Relaxed structures: Sc4Rh2CoPd

Films of Sc4Rh2CoPd with (10-10) faces were cut to different thicknesses. Each has the bulk's composition, and bare surfaces. Indices refer to the conventional cell of the ordered crystal (R-3m). On the cubic axes of the simpler crystal in which Co and Pd aren't told apart, (10-10) is of the type {211}. The in-plane lattice was held at the bulk's, and all atoms relaxed.

The (10-10) surface of Sc4Rh2CoPd (R-3m), 3.9 Å film, relaxed in r2SCAN:
24
Lattice="4.5362 0 0 0 22.199 0 0 0 15.5987" pbc="T T F"
Sc 2.268 3.678 6.251
Sc 2.268 15.463 6.359
Sc 2.268 10.288 6.474
Sc 2.268 21.23 6.489
Pd 2.268 18.57 6.562
Sc 0 6.701 6.984
Co 2.268 7.942 7
Rh 2.268 13.042 7.023
Sc 0 17.508 7.597
Rh 0 9.353 7.698
Rh 2.268 1.774 7.827
Pd 0 3.7 7.799
Rh 2.268 5.625 7.772
Co 0 14.799 7.799
Rh 0 20.245 7.901
Sc 0 12.091 8.002
Sc 0 0.699 8.614
Rh 2.268 16.557 8.576
Co 2.268 21.657 8.599
Pd 2.268 11.029 9.037
Sc 2.268 8.369 9.11
Sc 2.268 19.31 9.124
Sc 2.268 14.135 9.24
Sc 2.268 3.722 9.347

The (10-10) surface of Sc4Rh2CoPd (R-3m), 3.9 Å film, relaxed in PBEsol:
24
Lattice="4.5008 0 0 0 22.0126 0 0 0 15.5987" pbc="T T F"
Sc 2.25 3.655 6.252
Sc 2.25 10.211 6.414
Sc 2.25 15.377 6.389
Pd 2.25 18.436 6.649
Sc 2.25 21.08 6.558
Co 2.25 7.882 6.908
Sc 0 6.645 6.956
Rh 2.25 12.944 6.973
Rh 0 9.269 7.654
Sc 0 17.355 7.662
Rh 2.25 1.761 7.823
Pd 0 3.669 7.799
Rh 2.25 5.576 7.776
Co 0 14.675 7.799
Sc 0 11.995 7.937
Rh 0 20.081 7.945
Sc 0 0.693 8.642
Rh 2.25 16.406 8.626
Co 2.25 21.468 8.691
Sc 2.25 8.27 9.041
Pd 2.25 10.914 8.95
Sc 2.25 13.973 9.209
Sc 2.25 19.139 9.185
Sc 2.25 3.682 9.347

The (10-10) surface of Sc4Rh2CoPd (R-3m), 5.2 Å film, relaxed in r2SCAN:
32
Lattice="4.5362 0 0 0 22.199 0 0 0 16.8981" pbc="T T F"
Sc 2.268 4.71 6.512
Sc 2.268 9.976 6.589
Sc 2.268 21.312 6.589
Rh 2.268 1.88 6.741
Sc 2.268 15.5 6.674
Pd 2.268 18.503 6.721
Rh 2.268 12.863 6.791
Co 2.268 7.427 6.916
Sc 0 1.061 7.646
Sc 0 6.701 7.607
Pd 0 3.855 7.737
Sc 0 12.143 7.721
Sc 0 17.549 7.728
Rh 0 20.497 7.844
Rh 0 9.345 7.903
Co 0 14.878 7.972
Co 2.268 22.121 8.926
Rh 2.268 5.455 8.995
Rh 2.268 16.501 9.054
Sc 2.268 2.657 9.177
Pd 2.268 10.944 9.161
Sc 2.268 19.45 9.17
Sc 2.268 8.098 9.291
Sc 2.268 13.738 9.252
Co 0 7.373 9.982
Rh 0 1.936 10.107
Rh 0 12.919 10.157
Pd 0 18.496 10.177
Sc 0 21.499 10.224
Sc 0 4.823 10.309
Sc 0 15.686 10.309
Sc 0 10.089 10.386

The (10-10) surface of Sc4Rh2CoPd (R-3m), 5.2 Å film, relaxed in PBEsol:
32
Lattice="4.5008 0 0 0 22.0126 0 0 0 16.8981" pbc="T T F"
Sc 2.25 4.66 6.528
Sc 2.25 9.909 6.585
Sc 2.25 21.143 6.602
Sc 2.25 15.381 6.679
Pd 2.25 18.366 6.737
Rh 2.25 1.906 6.77
Rh 2.25 12.766 6.795
Co 2.25 7.425 6.94
Sc 0 6.625 7.631
Sc 0 1.044 7.67
Sc 0 12.038 7.713
Sc 0 17.404 7.732
Pd 0 3.81 7.756
Rh 0 20.308 7.847
Rh 0 9.262 7.905
Co 0 14.76 7.975
Co 2.25 21.928 8.923
Rh 2.25 5.413 8.993
Pd 2.25 10.865 9.142
Rh 2.25 16.379 9.052
Sc 2.25 2.637 9.185
Sc 2.25 13.631 9.228
Sc 2.25 19.284 9.166
Sc 2.25 8.05 9.267
Co 0 7.25 9.958
Rh 0 1.909 10.103
Rh 0 12.769 10.129
Pd 0 18.322 10.162
Sc 0 21.306 10.219
Sc 0 4.766 10.313
Sc 0 15.544 10.296
Sc 0 10.015 10.37

The (10-10) surface of Sc4Rh2CoPd (R-3m), 6.5 Å film, relaxed in r2SCAN:
40
Lattice="4.5362 0 0 0 22.199 0 0 0 18.1975" pbc="T T F"
Sc 2.268 10.073 6.49
Sc 2.268 15.532 6.497
Sc 2.268 21.33 6.541
Sc 2.268 4.782 6.586
Pd 2.268 18.432 6.647
Rh 2.268 12.794 6.705
Rh 2.268 1.738 6.847
Co 2.268 7.224 6.937
Sc 0 12.108 7.702
Sc 0 17.497 7.731
Rh 0 20.424 7.749
Sc 0 0.946 7.834
Pd 0 3.809 7.817
Sc 0 6.63 7.818
Rh 0 9.331 7.788
Co 0 14.858 7.763
Rh 2.268 16.596 8.996
Sc 2.268 19.459 9.044
Co 2.268 0 9.099
Sc 2.268 8.327 9.135
Pd 2.268 11.099 9.099
Sc 2.268 13.872 9.062
Sc 2.268 2.74 9.154
Rh 2.268 5.603 9.202
Rh 0 1.775 10.448
Co 0 7.341 10.434
Rh 0 12.868 10.409
Sc 0 15.569 10.379
Pd 0 18.39 10.38
Sc 0 21.253 10.363
Sc 0 4.702 10.466
Sc 0 10.091 10.496
Co 2.268 14.975 11.26
Rh 2.268 20.461 11.35
Rh 2.268 9.405 11.492
Pd 2.268 3.767 11.55
Sc 2.268 17.417 11.612
Sc 2.268 0.869 11.657
Sc 2.268 6.667 11.701
Sc 2.268 12.126 11.707

The (10-10) surface of Sc4Rh2CoPd (R-3m), 6.5 Å film, relaxed in PBEsol:
40
Lattice="4.5008 0 0 0 22.0126 0 0 0 18.1975" pbc="T T F"
Sc 2.25 9.973 6.503
Sc 2.25 15.408 6.507
Sc 2.25 4.744 6.605
Pd 2.25 18.301 6.649
Sc 2.25 21.176 6.558
Rh 2.25 12.687 6.714
Rh 2.25 1.776 6.867
Co 2.25 7.202 6.982
Sc 0 12.003 7.706
Sc 0 17.359 7.733
Rh 0 20.252 7.744
Pd 0 3.775 7.825
Sc 0 6.574 7.849
Rh 0 9.256 7.803
Co 0 14.744 7.766
Sc 0 0.946 7.853
Sc 2.25 13.756 9.047
Rh 2.25 16.471 8.992
Sc 2.25 19.296 9.033
Co 2.25 0 9.099
Pd 2.25 11.006 9.099
Sc 2.25 2.717 9.165
Rh 2.25 5.542 9.205
Sc 2.25 8.256 9.151
Sc 0 15.438 10.348
Sc 0 21.066 10.344
Co 0 7.269 10.432
Rh 0 12.757 10.394
Pd 0 18.237 10.372
Rh 0 1.76 10.453
Sc 0 4.654 10.465
Sc 0 10.01 10.491
Co 2.25 14.811 11.216
Rh 2.25 20.237 11.331
Pd 2.25 3.711 11.549
Rh 2.25 9.325 11.483
Sc 2.25 0.836 11.639
Sc 2.25 17.269 11.593
Sc 2.25 6.604 11.69
Sc 2.25 12.039 11.694
